Relaxed structures: Ir2GaSb

In Ir2GaSb, every Sb atom was replaced by As, Sn, Pb or Bi. Each began in the structure of Ir2GaSb, and the atoms and the lattice relaxed within its symmetry.

Ir2GaPb (P-6m2), held on the lattice of Ir2GaSb, relaxed in PBE (GPAW):
{"group": "P-6m2", "cell": {"a": 3.899, "c": 5.557}, "sites": [["Ga", "1b", 0, 0, 0.5], ["Ir", "2h", "1/3", "2/3", 0.2711], ["Pb", "1e", "2/3", "1/3", 0]]}
